Relaxed structures from a DFT study of Si on O's site in ZnO (P63mc)

They can include metastable forms and reference structures, such as a clean host or a free molecule. Learned potentials proposed many of the starting structures, and made any amorphous part.

A periodic cell (O69SiZn70, charge +4), relaxed in r2SCAN:
140
Lattice="9.7064 5.604 -5.2116 3.2355 11.208 5.2116 11.3242 -2.802 5.2116" pbc="T T T"
O 11.318 4.609 -3.249
O 8.142 4.753 -3.222
Zn 11.642 6.374 -2.751
Zn 9.692 3.697 -2.602
Zn 6.501 3.767 -2.625
Si 9.689 7.484 -1.116
O 11.09 6.675 -0.802
O 1.67 0.874 -0.604
O 6.51 3.786 -0.647
O 9.686 3.773 -0.63
O 12.881 3.788 -0.597
O 16.134 3.751 -0.621
O 14.458 6.564 -0.625
O 17.727 6.574 -0.6
O 12.894 9.348 -0.649
O 11.301 12.06 -0.635
O 19.404 3.736 -0.471
O 8.35 6.732 -0.494
O 9.666 9.008 -0.465
Zn 3.305 1.863 -0.082
Zn 6.263 7.478 -0.099
Zn 6.488 1.892 -0.023
Zn 9.709 1.9 0.037
Zn 12.94 1.892 0.013
Zn 4.844 4.625 -0.032
Zn 8.096 4.681 0.027
Zn 11.277 4.651 0.043
Zn 14.53 4.691 0
Zn 17.714 4.709 -0.034
Zn 16.095 7.489 0.028
Zn 14.528 10.287 0.017
Zn 12.929 13.009 0
Zn 12.926 7.543 0.052
Zn 11.316 10.246 0.055
Zn 8.443 8.191 1.111
O 3.295 1.918 1.918
O 16.204 1.853 1.947
O 4.856 4.686 1.943
O 6.62 7.482 1.885
O 8.155 10.125 1.908
O 4.812 -0.917 2.037
O 6.476 1.879 1.951
O 9.708 1.894 2.02
O 12.953 1.873 2.001
O 1.557 4.572 1.964
O 8.066 4.658 1.977
O 11.301 4.719 1.978
O 14.543 4.685 1.971
O 17.799 4.688 1.985
O 19.407 7.433 1.99
O 12.884 7.489 1.987
O 16.12 7.482 2.003
O 11.337 10.277 2.007
O 14.537 10.27 1.989
O 9.746 13.086 1.983
O 12.953 13.065 1.975
O 17.779 10.22 2.061
O 16.151 13.039 2.052
Zn 19.504 3.853 2.184
Zn 20.979 6.361 2.204
O 9.629 7.506 2.411
Zn 16.145 3.712 2.532
Zn 4.911 0.947 2.623
Zn 14.589 0.917 2.551
Zn 8.078 0.972 2.632
Zn 11.33 0.997 2.603
Zn 6.436 3.721 2.613
Zn 3.248 3.775 2.596
Zn 9.703 3.757 2.635
Zn 12.928 3.753 2.593
Zn 4.879 6.534 2.584
Zn 14.505 6.535 2.624
Zn 17.735 6.568 2.567
Zn 19.444 9.337 2.571
Zn 8.149 12.115 2.564
Zn 17.799 12.112 2.615
Zn 11.351 12.153 2.643
Zn 11.306 6.554 2.67
Zn 12.961 9.348 2.689
Zn 16.131 9.339 2.67
Zn 6.428 9.35 2.682
Zn 14.537 12.112 2.681
Zn 16.198 14.877 2.654
Zn 8.057 6.34 2.889
Zn 9.869 9.439 2.91
O 14.558 0.914 4.538
O 16.114 3.688 4.525
O 4.862 6.535 4.544
O 8.135 12.11 4.533
O 6.422 3.736 4.584
O 12.909 3.726 4.566
O 9.668 3.764 4.604
O 11.336 6.538 4.644
O 14.543 6.532 4.599
O 17.803 6.527 4.575
O 3.23 9.278 4.579
O 6.498 9.309 4.611
O 19.442 9.398 4.56
O 21.036 12.137 4.588
O 11.347 12.158 4.611
O 17.775 12.168 4.599
Zn 11.373 -0.953 4.734
O 11.296 0.945 4.691
O 16.165 9.342 4.655
O 12.957 9.361 4.662
O 14.549 12.139 4.661
O 8.049 6.502 4.786
O 9.74 9.379 4.809
Zn 19.294 7.629 5.134
Zn 9.628 1.91 5.191
Zn 12.985 1.883 5.17
Zn 11.31 4.67 5.218
Zn 14.501 4.665 5.197
Zn 16.139 7.473 5.216
Zn 4.841 10.188 5.186
Zn 17.789 10.315 5.19
Zn 21.077 10.292 5.222
Zn 22.659 13.002 5.196
Zn 19.413 13.081 5.173
Zn 8.027 4.607 5.314
Zn 9.715 7.449 5.274
Zn 6.422 7.456 5.309
Zn 12.935 7.485 5.256
Zn 8.075 10.289 5.286
Zn 11.38 10.335 5.339
Zn 14.567 10.284 5.319
O 11.355 4.639 7.192
O 14.569 4.613 7.172
O 16.177 7.422 7.195
O 9.708 7.458 7.25
O 12.951 7.461 7.241
O 17.846 10.226 7.176
O 11.339 10.292 7.307
O 14.568 10.268 7.366
Zn 12.941 3.674 7.809
Zn 11.322 6.505 7.817
Zn 14.543 6.474 7.812
Zn 9.686 9.336 7.814
Zn 16.247 9.293 7.78
Zn 12.902 9.291 7.863

A periodic cell (O69SiZn70, charge +3, atomic moments summing to 0.7 μB), relaxed in r2SCAN:
140
Lattice="9.7064 5.604 -5.2116 3.2355 11.208 5.2116 11.3242 -2.802 5.2116" pbc="T T T"
O 8.108 4.731 -3.239
O 11.296 4.784 -3.233
Zn 9.701 3.747 -2.634
Zn 6.515 3.761 -2.608
Zn 8.164 6.583 -2.604
Zn 10.963 6.592 -2.587
Zn 3.275 1.687 -0.874
O 1.558 0.86 -0.761
O 9.679 3.756 -0.66
O 11.277 6.571 -0.663
O 14.512 6.599 -0.671
O 9.712 9.285 -0.662
O 11.353 12.071 -0.672
O 6.422 3.739 -0.633
O 12.936 3.788 -0.582
O 16.203 3.768 -0.638
O 8.074 6.528 -0.635
O 12.985 9.366 -0.319
O 3.018 3.608 -0.197
Zn 6.494 1.878 0.003
Zn 9.667 1.905 -0.017
Zn 12.903 1.943 0.01
Zn 8.066 4.669 0.007
Zn 11.27 4.704 -0.025
Zn 14.599 4.731 -0.05
Zn 17.837 4.683 -0.01
Zn 6.459 7.453 0.007
Zn 16.142 7.489 0.012
Zn 8.091 10.211 -0.025
Zn 12.938 13.036 0.013
Zn 4.883 4.686 0.069
Zn 9.659 7.447 0.08
Zn 12.888 7.424 0.067
Zn 11.255 10.252 0.068
Zn 14.669 10.337 0.205
Si 2.146 3.101 1.162
O 11.283 4.721 1.948
O 14.641 4.721 1.929
O 8.112 10.215 1.948
O 9.796 13.121 1.929
O 4.816 -0.867 1.993
O 6.416 1.911 1.974
O 9.62 1.917 1.958
O 16.216 1.89 1.972
O 4.944 4.722 2.022
O 8.111 4.698 1.976
O 17.854 4.656 1.972
O 19.497 7.391 1.977
O 6.508 7.477 1.975
O 9.705 7.471 2.024
O 12.936 7.453 2.022
O 16.204 7.494 1.988
O 11.305 10.279 2.023
O 12.975 13.088 1.988
Zn 14.582 0.946 2.087
O 3.111 2.12 2.066
O 1.77 4.429 2.06
O 14.603 10.299 2.145
O 17.852 10.278 2.068
O 16.209 13.124 2.067
O 12.912 1.91 2.153
Zn 11.156 0.869 2.45
Zn 12.964 3.952 2.469
Zn 8.289 12.055 2.467
Zn 8.025 0.945 2.615
Zn 4.805 0.991 2.576
Zn 9.709 3.763 2.632
Zn 16.22 3.761 2.604
Zn 20.895 6.196 2.627
Zn 17.803 6.528 2.577
Zn 14.586 6.577 2.624
Zn 6.496 9.328 2.631
Zn 12.933 9.334 2.613
Zn 19.458 9.27 2.634
Zn 11.373 12.144 2.627
Zn 16.141 15.018 2.633
Zn 6.569 3.748 2.666
Zn 8.095 6.541 2.668
Zn 4.914 6.616 2.665
Zn 11.311 6.562 2.676
Zn 9.72 9.317 2.675
Zn 16.235 9.332 2.674
Zn 17.801 12.145 2.719
Zn 14.583 12.194 2.675
Zn 3.614 3.955 3.09
Zn 12.809 1.992 4.343
O 11.233 0.919 4.457
O 12.95 3.853 4.487
O 8.196 12.09 4.484
O 8.049 0.949 4.592
O 9.71 3.738 4.609
O 16.155 3.69 4.579
O 6.484 3.765 4.636
O 4.884 6.534 4.635
O 8.088 6.537 4.64
O 11.315 6.548 4.644
O 14.554 6.536 4.592
O 17.8 6.502 4.55
O 3.228 9.296 4.593
O 6.475 9.342 4.609
O 9.712 9.326 4.643
O 12.925 9.328 4.584
O 19.455 9.311 4.628
O 11.322 12.134 4.594
O 21.07 12.15 4.574
O 9.82 -1.804 4.657
O 16.213 9.322 4.663
O 14.562 12.18 4.663
O 17.791 12.142 4.782
Zn 14.543 10.264 5.13
Zn 9.669 1.869 5.205
Zn 11.313 4.686 5.234
Zn 14.581 4.683 5.215
Zn 16.191 7.417 5.193
Zn 12.947 7.479 5.239
Zn 4.835 10.24 5.205
Zn 17.84 10.206 5.22
Zn 8.099 10.255 5.232
Zn 11.336 10.269 5.241
Zn 21.102 10.278 5.161
Zn 19.5 13.128 5.171
Zn 22.68 13.104 5.203
Zn 11.432 -0.874 5.312
Zn 8.115 4.682 5.287
Zn 6.495 7.488 5.287
Zn 9.7 7.468 5.284
O 14.509 10.245 7.109
O 11.363 4.604 7.206
O 14.568 4.597 7.187
O 16.176 7.368 7.168
O 12.951 7.467 7.225
O 11.326 10.282 7.226
O 9.695 7.465 7.27
O 17.816 10.227 7.362
Zn 16.037 9.222 7.656
Zn 12.966 3.663 7.787
Zn 11.336 6.506 7.804
Zn 14.538 6.474 7.828
Zn 9.685 9.365 7.803
Zn 12.925 9.328 7.872

A periodic cell (O35SiZn36, charge +2), relaxed in r2SCAN:
72
Lattice="9.7064 0 0 4.8532 8.406 0 0 0 10.4233" pbc="T T T"
Zn 9.728 7.49 0.015
Zn 9.839 1.517 0.071
O 9.673 3.622 0.145
Zn 7.966 4.742 0.089
Si 10.07 3.324 1.778
O 3.296 1.846 1.942
O 11.288 4.485 1.932
O 4.663 4.755 1.905
O 6.37 7.64 1.947
O 6.468 1.9 1.962
O 7.69 4.949 2.022
O 9.716 7.449 1.983
O 12.857 7.434 1.952
Zn 1.45 1.139 2.363
Zn 6.202 3.774 2.469
Zn 4.851 0.901 2.604
Zn 3.261 3.656 2.642
Zn 11.258 6.433 2.595
Zn 4.839 6.593 2.572
Zn 7.989 6.751 2.619
Zn 7.865 0.796 2.662
Zn 8.584 3.747 3.414
O 1.583 1.067 4.395
O 6.649 3.781 4.498
O 11.347 6.549 4.548
O 4.877 6.563 4.542
O 4.919 0.994 4.563
O 8.124 0.973 4.554
O 3.261 3.779 4.587
O 8.078 6.693 4.592
Zn 3.245 1.868 5.128
O 9.576 3.889 5.133
Zn 6.429 7.638 5.126
Zn 6.503 1.927 5.246
Zn 9.741 1.88 5.237
Zn 4.911 4.702 5.164
Zn 11.375 4.724 5.242
Zn 9.756 7.534 5.196
Zn 12.967 7.478 5.199
Zn 7.896 5.03 5.524
O 3.274 1.851 7.093
O 4.902 4.664 7.127
O 6.481 7.487 7.097
O 9.735 1.844 7.229
O 6.523 1.884 7.2
O 9.724 7.48 7.161
O 12.962 7.48 7.163
O 11.37 4.689 7.268
Zn 9.683 3.762 7.355
O 8.036 4.749 7.427
Zn 3.295 3.699 7.728
Zn 1.678 0.931 7.761
Zn 4.88 0.941 7.774
Zn 8.118 0.919 7.83
Zn 4.886 6.538 7.756
Zn 11.336 6.582 7.793
Zn 6.438 3.714 7.899
Zn 8.089 6.675 7.885
O 1.747 0.867 9.702
O 4.926 0.915 9.75
O 3.249 3.679 9.714
O 4.866 6.538 9.738
O 8.155 0.903 9.823
O 8.129 6.545 9.83
O 11.315 6.523 9.782
O 6.449 3.714 9.854
Zn 11.408 4.676 10.213
Zn 3.317 1.833 10.394
Zn 6.522 1.839 10.398
Zn 4.816 4.681 10.36
Zn 6.488 7.429 10.416
Zn 12.95 7.419 10.397

A periodic cell (O69SiZn70, charge +4), relaxed in r2SCAN:
140
Lattice="9.7064 5.604 -5.2116 3.2355 11.208 5.2116 11.3242 -2.802 5.2116" pbc="T T T"
O 8.117 4.712 -3.267
O 11.234 4.848 -3.211
Zn 11.101 6.757 -2.667
Zn 6.505 3.766 -2.593
Zn 9.714 3.761 -2.589
Zn 8.062 6.511 -2.579
O 1.713 0.881 -0.719
O 16.167 3.734 -0.659
O 11.284 6.604 -0.69
O 11.236 12.028 -0.723
O 6.502 3.761 -0.624
O 9.705 3.77 -0.614
O 12.923 3.773 -0.628
O 8.125 6.576 -0.65
O 14.555 6.555 -0.628
O 12.965 9.352 -0.601
O 9.716 9.444 -0.329
Zn 3.259 1.85 0.029
Zn 6.472 1.905 0.047
Zn 9.665 1.934 0.022
Zn 13.018 1.927 -0.043
Zn 17.779 4.648 -0.045
Zn 4.884 4.672 -0.009
Zn 8.098 4.709 0.034
Zn 11.319 4.74 -0.034
Zn 14.561 4.684 -0.037
Zn 6.474 7.451 0.008
Zn 9.714 7.517 0.035
Zn 12.929 7.456 -0.014
Zn 16.166 7.475 -0.022
Zn 12.942 13.05 0.025
Zn 14.58 10.282 0.056
Zn 7.944 10.184 0.233
Zn 11.469 10.204 0.244
Si 21.141 6.187 1.678
O 16.226 1.874 1.939
O 17.872 4.672 1.927
O 17.69 10.353 1.933
O 4.809 -0.905 1.985
O 3.15 1.898 1.986
O 6.434 1.892 2.017
O 13.001 1.895 1.999
O 1.368 4.48 2.041
O 4.79 4.676 1.964
O 8.072 4.695 2.008
O 11.329 4.695 1.964
O 14.609 4.682 1.953
O 6.49 7.478 1.97
O 9.716 7.487 2.005
O 12.972 7.489 1.971
O 16.293 7.482 1.968
O 14.55 10.307 2.039
O 9.742 13.095 1.998
O 12.938 13.096 1.992
O 16.09 13.158 2.039
Zn 11.347 0.97 2.115
O 9.688 1.899 2.059
O 19.783 7.138 2.067
O 8.058 10.296 2.131
O 11.362 10.297 2.154
Zn 12.968 3.803 2.544
Zn 14.614 6.557 2.538
Zn 8.037 0.932 2.594
Zn 14.633 0.931 2.564
Zn 4.796 0.956 2.603
Zn 16.221 3.738 2.551
Zn 6.439 3.763 2.608
Zn 9.709 3.803 2.601
Zn 4.915 6.524 2.622
Zn 17.856 6.501 2.606
Zn 8.102 6.57 2.633
Zn 11.344 6.564 2.596
Zn 16.14 9.331 2.62
Zn 19.302 9.702 2.563
Zn 17.726 12.258 2.587
Zn 16.093 15.067 2.602
Zn 3.249 3.72 2.663
Zn 6.447 9.302 2.698
Zn 9.706 9.34 2.661
Zn 12.978 9.317 2.698
Zn 8.142 12.173 2.681
Zn 11.342 12.179 2.69
Zn 14.533 12.16 2.707
Zn 21.003 8.027 3.564
O 9.649 -1.918 4.487
Zn 11.342 -1.102 4.49
O 16.216 3.717 4.528
O 14.572 6.544 4.518
O 19.522 9.226 4.47
O 8.109 0.925 4.595
O 14.586 0.908 4.558
O 6.455 3.738 4.585
O 9.718 3.743 4.626
O 12.955 3.761 4.57
O 4.827 6.526 4.59
O 11.312 6.545 4.578
O 17.805 6.518 4.557
O 8.057 6.57 4.607
O 3.223 9.299 4.572
O 9.7 9.347 4.629
O 16.223 9.33 4.606
O 17.821 12.119 4.559
O 21.032 12.115 4.553
O 8.111 12.161 4.631
O 11.327 12.174 4.65
O 6.438 9.332 4.65
O 12.973 9.336 4.68
O 14.568 12.145 4.749
Zn 13.079 1.94 5.038
Zn 9.647 1.906 5.09
Zn 8.044 4.704 5.149
Zn 14.637 4.693 5.116
O 11.379 0.767 5.19
Zn 11.344 4.704 5.168
Zn 12.953 7.429 5.173
Zn 16.178 7.438 5.171
Zn 9.694 7.48 5.207
Zn 14.605 10.225 5.237
Zn 8.073 10.278 5.219
Zn 11.317 10.29 5.196
Zn 17.847 10.264 5.166
Zn 19.427 13.089 5.175
Zn 22.645 13.054 5.187
Zn 6.432 7.472 5.269
Zn 4.826 10.259 5.256
Zn 21.054 10.328 5.287
O 14.66 4.685 7.108
O 16.21 7.436 7.141
O 17.893 10.287 7.12
O 11.34 4.621 7.179
O 12.962 7.4 7.156
O 9.698 7.461 7.191
O 11.287 10.29 7.18
O 14.593 10.256 7.368
Zn 12.838 9.266 7.681
Zn 16.349 9.278 7.706
Zn 13.076 3.956 7.756
Zn 11.319 6.572 7.802
Zn 14.609 6.556 7.813
Zn 9.653 9.355 7.782

A periodic cell (O69SiZn70, charge +4), relaxed in r2SCAN:
140
Lattice="9.7064 5.604 -5.2116 3.2355 11.208 5.2116 11.3242 -2.802 5.2116" pbc="T T T"
Si 10.974 6.754 -3.553
O 8.139 4.741 -3.28
O 11.206 5.112 -3.171
Zn 6.516 3.775 -2.652
Zn 9.696 3.777 -2.61
Zn 8.219 6.591 -2.648
Zn 12.621 5.798 -1.727
O 9.699 3.745 -0.66
O 16.153 3.733 -0.651
O 6.477 3.76 -0.676
O 12.908 3.879 -0.737
O 8.163 6.549 -0.69
O 14.433 6.5 -0.714
O 9.744 9.27 -0.671
O 12.963 9.337 -0.6
O 11.334 12.108 -0.619
O 11.436 6.483 -0.377
Zn 3.345 1.934 -0.079
Zn 6.519 1.898 -0.109
Zn 9.682 1.877 -0.05
O 1.452 1.036 -0.036
Zn 12.963 1.907 -0.04
Zn 4.87 4.673 -0.01
Zn 8.075 4.693 -0.024
Zn 17.769 4.663 -0.01
Zn 6.536 7.438 0.004
Zn 9.765 7.432 0.022
Zn 16.17 7.481 0.037
Zn 8.14 10.223 -0.006
Zn 11.316 10.251 0.011
Zn 14.58 10.274 0.05
Zn 12.941 13.047 -0.024
Zn 14.612 4.64 0.09
Zn 11.191 4.595 0.2
Zn 12.957 7.612 0.24
O 6.571 1.929 1.886
O 9.712 1.914 1.921
O 13.019 1.937 1.913
O 8.099 4.678 1.947
O 16.198 12.935 1.932
O 4.834 -0.914 1.973
O 2.814 1.757 2.039
O 16.218 1.893 1.952
O 1.591 4.578 1.977
O 4.812 4.574 1.965
O 14.628 4.666 2.011
O 17.899 4.653 1.955
O 19.485 7.335 1.98
O 6.485 7.423 1.989
O 16.196 7.445 1.993
O 9.741 7.457 1.991
O 14.582 10.233 2.031
O 17.816 10.155 2.024
O 8.111 10.257 1.985
O 11.36 10.266 1.988
O 9.742 13.102 1.97
O 13.007 13.143 1.964
O 11.34 4.624 2.106
O 12.986 7.47 2.149
Zn 11.371 1.115 2.496
Zn 11.37 12.157 2.539
Zn 5.269 0.848 2.626
Zn 8.172 0.946 2.592
Zn 14.609 0.986 2.581
Zn 16.276 3.737 2.632
Zn 6.493 3.78 2.608
Zn 21.069 6.346 2.575
Zn 4.866 6.464 2.591
Zn 8.129 6.526 2.62
Zn 17.815 6.511 2.626
Zn 19.465 9.221 2.611
Zn 6.525 9.282 2.595
Zn 9.738 9.323 2.598
Zn 17.862 12.01 2.594
Zn 8.152 12.128 2.563
Zn 14.539 12.096 2.616
Zn 16.465 14.64 2.595
Zn 3.204 3.728 2.665
Zn 9.665 3.741 2.672
Zn 13.008 3.762 2.673
Zn 11.329 6.518 2.662
Zn 14.612 6.511 2.689
Zn 16.184 9.297 2.702
Zn 12.953 9.361 2.712
O 9.62 -1.909 4.475
Zn 11.163 -0.835 4.479
O 11.317 1.04 4.495
O 11.339 12.135 4.518
O 8.043 0.925 4.56
O 14.546 0.941 4.572
O 6.451 3.705 4.579
O 9.687 3.714 4.626
O 12.971 3.737 4.624
O 16.224 3.731 4.597
O 4.85 6.507 4.573
O 8.103 6.487 4.595
O 11.331 6.513 4.627
O 14.599 6.507 4.648
O 17.829 6.509 4.598
O 3.235 9.337 4.591
O 6.481 9.326 4.621
O 9.706 9.315 4.584
O 19.434 9.295 4.594
O 8.088 12.134 4.588
O 21.031 12.115 4.563
O 14.581 12.169 4.605
O 17.795 12.163 4.564
O 16.186 9.332 4.729
O 12.966 9.352 4.69
Zn 6.479 7.401 5.146
Zn 4.857 10.17 5.113
Zn 9.665 1.86 5.234
Zn 12.938 1.886 5.227
Zn 11.322 4.642 5.223
Zn 9.708 7.443 5.206
Zn 12.958 7.432 5.191
Zn 16.222 7.4 5.234
Zn 8.12 10.258 5.163
Zn 11.301 10.292 5.171
Zn 14.557 10.321 5.248
Zn 17.872 10.295 5.184
Zn 21.047 10.252 5.196
Zn 19.44 13.06 5.194
Zn 22.625 13.063 5.171
Zn 8.071 4.627 5.257
Zn 14.598 4.635 5.256
O 11.327 4.604 7.2
O 14.564 4.598 7.226
O 9.702 7.444 7.19
O 12.949 7.407 7.176
O 11.28 10.307 7.154
O 17.846 10.302 7.217
O 16.194 7.432 7.273
Zn 16.218 9.331 7.388
O 14.559 10.312 7.37
Zn 12.84 9.263 7.667
Zn 12.932 3.668 7.827
Zn 11.328 6.468 7.794
Zn 14.543 6.462 7.805
Zn 9.759 9.28 7.811

A periodic cell (O35SiZn36, charge +4), relaxed in r2SCAN:
72
Lattice="9.7064 0 0 4.8532 8.406 0 0 0 10.4233" pbc="T T T"
Zn 9.814 1.929 0.133
Zn 4.794 4.634 0.12
Si 2.095 3.076 1.314
O 8.129 4.636 1.945
O 6.462 7.522 1.946
O 6.412 1.877 1.962
O 12.922 7.413 1.96
O 9.709 7.471 1.967
O 4.88 4.683 2.075
O 3.131 2.122 2.175
O 11.5 4.448 2.179
Zn 4.798 0.936 2.565
Zn 6.521 3.728 2.615
Zn 8.069 6.525 2.552
Zn 11.301 6.484 2.565
Zn 4.871 6.581 2.613
Zn 7.759 0.741 2.663
Zn 1.585 0.855 2.689
Zn 9.622 3.736 2.684
Zn 3.613 3.945 3.244
O 8.051 0.912 4.531
O 4.817 0.953 4.543
O 8.055 6.519 4.509
O 11.322 6.498 4.544
O 1.573 0.917 4.599
O 6.444 3.72 4.573
O 9.671 3.704 4.596
O 4.824 6.524 4.572
O 3.209 3.719 5.063
Zn 9.675 7.454 5.099
Zn 9.638 1.827 5.206
Zn 6.457 1.872 5.227
Zn 8.046 4.687 5.207
Zn 6.462 7.423 5.206
Zn 12.937 7.46 5.226
Zn 3.206 1.718 5.306
Zn 11.183 4.719 5.304
Zn 5.039 4.78 5.377
O 9.668 1.846 7.143
O 9.647 7.438 7.071
O 6.527 1.879 7.19
O 8.003 4.675 7.162
O 6.431 7.393 7.161
O 12.98 7.518 7.189
Zn 3.209 3.722 7.29
O 4.847 4.668 7.307
O 3.218 1.792 7.388
O 11.248 4.694 7.386
Zn 1.462 0.814 7.744
Zn 4.992 0.842 7.692
Zn 9.524 3.66 7.745
Zn 11.314 6.705 7.69
Zn 8.066 6.525 7.813
Zn 8.105 0.944 7.919
Zn 6.45 3.715 7.897
Zn 4.823 6.532 7.898
Zn 3.286 1.697 9.598
Zn 11.205 4.795 9.589
O 1.568 0.873 9.733
O 4.971 0.891 9.707
O 9.629 3.722 9.735
O 11.348 6.659 9.706
O 8.091 6.54 9.787
O 8.213 1.008 9.925
O 6.375 3.742 9.859
O 4.809 6.45 9.86
Zn 6.509 1.877 10.41
O 2.894 3.54 10.35
Zn 8.033 4.677 10.387
Zn 6.447 7.419 10.386
Zn 9.696 7.463 10.413
Zn 12.968 7.503 10.408

A periodic cell (O35SiZn36, charge +4), relaxed in HSE06:
72
Lattice="9.7064 0 0 4.8532 8.406 0 0 0 10.4233" pbc="T T T"
Zn 11.464 4.713 0.02
Zn 12.979 7.338 0.019
O 3.302 1.883 1.891
O 4.848 4.67 1.921
O 6.492 7.4 1.891
O 9.739 7.454 1.888
O 6.509 1.882 1.972
O 8.091 4.629 1.966
O 11.315 4.63 1.995
O 12.972 7.5 1.997
Zn 8.2 1.003 2.099
Zn 9.699 3.608 2.093
Zn 1.88 0.778 2.369
Zn 4.91 0.891 2.51
Zn 8.157 6.507 2.513
Zn 3.26 3.735 2.568
Zn 6.44 3.753 2.558
Zn 4.867 6.513 2.566
Zn 11.331 6.533 2.586
Si 9.688 1.875 4.059
O 1.387 1.062 4.357
O 4.792 0.914 4.498
O 3.214 3.732 4.535
O 6.478 3.735 4.549
O 4.848 6.559 4.535
O 8.079 6.606 4.499
O 11.344 6.528 4.563
O 8.377 1.137 4.744
O 9.677 3.382 4.736
Zn 6.319 1.881 5.072
Zn 7.994 4.805 5.078
Zn 3.22 1.907 5.154
Zn 4.825 4.688 5.152
Zn 11.34 4.657 5.187
Zn 6.431 7.47 5.152
Zn 9.729 7.464 5.167
Zn 12.964 7.468 5.186
Zn 8.54 2.548 6.352
O 3.257 1.843 7.094
O 6.655 1.871 7.071
O 8.175 4.506 7.074
O 4.866 4.66 7.113
O 11.336 4.655 7.149
O 6.5 7.461 7.094
O 9.735 7.454 7.125
O 12.961 7.465 7.149
Zn 4.879 0.913 7.719
Zn 8.117 6.523 7.717
Zn 1.692 0.888 7.769
O 9.661 1.893 7.759
Zn 3.263 3.72 7.754
Zn 6.42 3.759 7.803
Zn 4.878 6.516 7.756
Zn 11.347 6.523 7.761
Zn 7.979 0.705 8.09
Zn 9.847 3.944 8.095
O 4.917 0.919 9.677
O 3.264 3.726 9.72
O 6.483 3.731 9.737
O 4.88 6.522 9.722
O 8.137 6.495 9.675
O 11.364 6.52 9.735
O 1.721 0.877 9.795
Zn 9.785 1.825 9.905
O 8.095 0.898 10.058
O 9.744 3.753 10.064
Zn 3.324 1.873 10.315
Zn 6.515 7.398 10.317
Zn 9.74 7.457 10.325
Zn 6.41 1.912 10.406
Zn 4.863 4.668 10.369
Zn 8.021 4.707 10.405

A periodic cell (O35SiZn36, charge +3, net moment 1 μB), relaxed in HSE06:
72
Lattice="9.7064 0 0 4.8532 8.406 0 0 0 10.4233" pbc="T T T"
Zn 6.509 1.869 0.019
Zn 8.052 4.68 0.002
Zn 6.457 7.442 0.003
Zn 9.694 7.468 0.001
Zn 12.957 7.512 0.02
Zn 9.804 1.93 0.108
Zn 4.844 4.67 0.121
Si 2.159 3.12 1.267
O 6.448 1.857 1.992
O 8.16 4.628 1.98
O 9.705 7.473 1.978
O 12.918 7.465 1.993
O 6.469 7.559 1.982
O 4.9 4.701 2.091
O 3.118 2.136 2.179
O 11.502 4.442 2.18
Zn 4.837 0.934 2.589
Zn 8.071 0.929 2.599
Zn 6.535 3.721 2.614
Zn 8.073 6.529 2.579
Zn 11.315 6.525 2.589
Zn 4.869 6.607 2.613
Zn 1.34 0.949 2.656
Zn 9.571 3.479 2.654
Zn 3.593 3.944 3.221
O 8.049 6.519 4.538
O 1.564 0.92 4.599
O 4.797 0.945 4.566
O 8.02 0.899 4.554
O 6.434 3.719 4.582
O 9.663 3.703 4.598
O 4.817 6.522 4.581
O 11.303 6.49 4.567
O 3.22 3.731 5.058
Zn 9.664 7.451 5.121
Zn 9.614 1.82 5.195
Zn 6.447 1.86 5.207
Zn 8.046 4.676 5.194
Zn 6.452 7.439 5.194
Zn 12.919 7.462 5.206
Zn 3.182 1.727 5.277
Zn 11.172 4.699 5.275
Zn 5.036 4.781 5.378
O 9.658 1.844 7.138
O 9.653 7.445 7.099
O 6.506 1.879 7.185
O 8.005 4.677 7.16
O 6.432 7.401 7.16
O 12.966 7.502 7.184
Zn 3.218 3.729 7.272
O 4.856 4.676 7.312
O 3.214 1.806 7.393
O 11.257 4.688 7.393
Zn 1.462 0.823 7.729
Zn 4.975 0.854 7.714
Zn 9.529 3.661 7.729
Zn 11.313 6.689 7.713
Zn 8.061 6.525 7.816
Zn 8.088 0.937 7.894
Zn 6.46 3.711 7.898
Zn 4.823 6.547 7.899
Zn 3.262 1.71 9.613
Zn 11.2 4.778 9.611
O 1.562 0.866 9.712
O 4.948 0.903 9.726
O 9.615 3.729 9.712
O 11.342 6.642 9.726
O 8.085 6.541 9.798
O 8.188 0.997 9.884
O 6.403 3.739 9.864
O 4.818 6.486 9.865
O 3.004 3.605 10.328

A periodic cell (O35SiZn36, charge +2), relaxed in HSE06:
72
Lattice="9.7064 0 0 4.8532 8.406 0 0 0 10.4233" pbc="T T T"
Zn 6.554 1.867 0.035
Zn 9.879 2.025 0.039
Zn 8.049 4.68 0.008
Zn 6.447 7.439 0.017
Zn 9.713 7.435 0.003
Zn 12.964 7.53 0.036
Zn 4.833 4.666 0.122
Si 2.067 3.176 1.222
O 6.453 1.824 1.999
O 8.177 4.598 1.984
O 9.7 7.452 1.975
O 12.906 7.47 2.005
O 6.464 7.556 1.991
O 3.059 2.13 2.093
O 4.94 4.699 2.095
O 11.556 4.472 2.228
Zn 4.833 0.916 2.578
Zn 8.17 0.963 2.62
Zn 6.546 3.688 2.611
Zn 8.067 6.512 2.572
Zn 11.318 6.497 2.593
Zn 4.855 6.602 2.617
Zn 1.207 0.947 2.674
Zn 9.483 3.292 2.668
Zn 3.599 3.883 3.159
O 4.792 0.936 4.546
O 8.049 6.52 4.531
O 1.572 0.903 4.617
O 7.982 0.874 4.606
O 6.427 3.703 4.582
O 9.66 3.695 4.619
O 4.816 6.519 4.589
O 11.29 6.492 4.582
O 3.243 3.729 5.019
Zn 9.659 7.453 5.133
Zn 6.428 1.847 5.226
Zn 9.603 1.791 5.181
Zn 8.042 4.673 5.161
Zn 11.198 4.677 5.221
Zn 6.451 7.434 5.199
Zn 12.912 7.447 5.217
Zn 3.181 1.728 5.261
Zn 5.018 4.766 5.363
O 9.673 1.833 7.129
O 7.971 4.695 7.123
O 9.649 7.458 7.117
O 6.492 1.87 7.212
O 6.431 7.4 7.163
O 12.968 7.5 7.2
O 3.226 1.799 7.314
Zn 3.223 3.708 7.291
O 4.852 4.674 7.307
O 11.274 4.691 7.363
Zn 9.52 3.678 7.626
Zn 1.515 0.844 7.718
Zn 11.311 6.689 7.708
Zn 4.931 0.878 7.757
Zn 8.055 6.524 7.823
Zn 8.102 0.943 7.894
Zn 6.458 3.712 7.902
Zn 4.827 6.547 7.903
O 9.548 3.791 9.578
Zn 11.195 4.748 9.566
O 1.596 0.833 9.68
O 11.356 6.629 9.722
O 4.962 0.899 9.764
O 8.081 6.546 9.806
O 8.234 1.015 9.883
Zn 3.274 1.675 9.877
O 6.401 3.733 9.867
O 4.818 6.489 9.868
O 3.044 3.664 10.318
